Relaxed structures: Ti4Co7Ge6

One point defect at a time was put into Ti4Co7Ge6: Co-on-Ti antisite; Ti-on-Co antisite (6-fold site). The perfect cell has 34 atoms. Its lattice was held, and the atoms relaxed.

Ti4Co7Ge6 (Im-3m), relaxed in LDA:
{"group": "Im-3m", "cell": {"a": 7.488}, "sites": [["Co", "2a", 0, 0, 0], ["Co", "12d", 0, 0.25, 0.5], ["Ge", "12e", 0, 0, 0.3125], ["Ti", "8c", 0.25, 0.25, 0.25]]}

A neutral Co-on-Ti antisite in Ti4Co7Ge6 (Im-3m), 34-atom cell, spin-polarized, relaxed in LDA:
{"group": "R-3m", "cell": {"a": 10.59, "c": 12.97}, "sites": [["Co", "3a", 0, 0, 0], ["Co", "6c", 0, 0, 0.2584], ["Co", "18f", 0, 0.2493, 0], ["Co", "18g", 0, 0.254, 0.5], ["Ge", "18h", 0.0986, 0.1971, 0.1423], ["Ge", "18h", 0.105, 0.2101, 0.6431], ["Ti", "3b", 0, 0, 0.5], ["Ti", "9d", 0, 0.5, 0.5], ["Ti", "9e", 0, 0.5, 0]]}

A neutral Ti-on-Co antisite (6-fold site) in Ti4Co7Ge6 (Im-3m), 34-atom cell, relaxed in LDA:
{"group": "Pm-3m", "cell": {"a": 7.488}, "sites": [["Co", "1b", 0.5, 0.5, 0.5], ["Co", "12h", 0, 0.2528, 0.5], ["Ge", "6e", 0, 0, 0.3226], ["Ge", "6f", 0.1899, 0.5, 0.5], ["Ti", "1a", 0, 0, 0], ["Ti", "8g", 0.2438, 0.2438, 0.2438]]}
